Relaxed structures: HfZrS4

In HfZrS4, every Zr atom was replaced by Ti, Mo or Sn. Each began in the structure of HfZrS4, and the atoms and the lattice relaxed within its symmetry.

HfZrS4 (C2/c), relaxed in r2SCAN+rVV10 (our DFT code):
{"group": "C2/c", "cell": {"a": 11.742, "b": 7.305, "c": 6.325, "beta": 90.01}, "sites": [["Hf", "4e", 0, 0.3754, 0.25], ["S", "8f", 0.1225, 0.3771, 0.5816], ["S", "8f", 0.1229, 0.1272, 0.0851], ["Zr", "4e", 0, 0.1255, 0.75]]}

HfZrS4 (C2/c), relaxed in rev-vdW-DF2 (CP2K):
{"group": "C2/c", "cell": {"a": 11.507, "b": 7.246, "c": 6.275, "beta": 90.03}, "sites": [["Hf", "4e", 0, 0.3748, 0.25], ["S", "8f", 0.1261, 0.3774, 0.9187], ["S", "8f", 0.1267, 0.1273, 0.4149], ["Zr", "4e", 0, 0.1255, 0.75]]}

HfTiS4 (C2/c), relaxed in rVV10 (our DFT code):
{"group": "C2/c", "cell": {"a": 11.57, "b": 7.127, "c": 6.163, "beta": 90.02}, "sites": [["Hf", "4e", 0, 0.3726, 0.25], ["S", "8f", 0.1229, 0.1158, 0.0768], ["S", "8f", 0.1256, 0.3673, 0.5904], ["Ti", "4e", 0, 0.1212, 0.75]]}

HfMoS4 (C2/c), unstable to distortion according to a learned potential, relaxed in rVV10 (our DFT code):
{"group": "C2/c", "cell": {"a": 11.755, "b": 7.03, "c": 5.942, "beta": 91.05}, "sites": [["Hf", "4e", 0, 0.378, 0.25], ["Mo", "4e", 0, 0.0954, 0.75], ["S", "8f", 0.1274, 0.3667, 0.9144], ["S", "8f", 0.1304, 0.1194, 0.4234]]}

HfSnS4 (C2/c), relaxed in r2SCAN+rVV10 (our DFT code):
{"group": "C2/c", "cell": {"a": 11.9, "b": 7.349, "c": 6.311, "beta": 90.77}, "sites": [["Hf", "4e", 0, 0.3836, 0.25], ["S", "8f", 0.1214, 0.1272, 0.0829], ["S", "8f", 0.1226, 0.3775, 0.5831], ["Sn", "4e", 0, 0.1222, 0.75]]}

HfSnS4 (C2/c), relaxed in rev-vdW-DF2 (CP2K):
{"group": "C2/c", "cell": {"a": 11.605, "b": 7.399, "c": 6.342, "beta": 91.2}, "sites": [["Hf", "4e", 0, 0.3884, 0.25], ["S", "8f", 0.1263, 0.132, 0.0879], ["S", "8f", 0.128, 0.3841, 0.5797], ["Sn", "4e", 0, 0.1225, 0.75]]}

HfTiS4 (C2/c), held on the lattice of HfZrS4, relaxed in r2SCAN+rVV10 (our DFT code):
{"group": "C2/c", "cell": {"a": 11.739, "b": 7.306, "c": 6.325, "beta": 90.0}, "sites": [["Hf", "4e", 0, 0.3728, 0.25], ["S", "8f", 0.1155, 0.1164, 0.4228], ["S", "8f", 0.1179, 0.3674, 0.9103], ["Ti", "4e", 0, 0.1217, 0.75]]}

HfTiS4 (C2/c), held on the lattice of HfZrS4, relaxed in rVV10 (our DFT code):
{"group": "C2/c", "cell": {"a": 11.681, "b": 7.372, "c": 6.382, "beta": 90.0}, "sites": [["Hf", "4e", 0, 0.3761, 0.25], ["S", "8f", 0.1176, 0.1157, 0.0777], ["S", "8f", 0.1202, 0.3677, 0.5893], ["Ti", "4e", 0, 0.1169, 0.75]]}
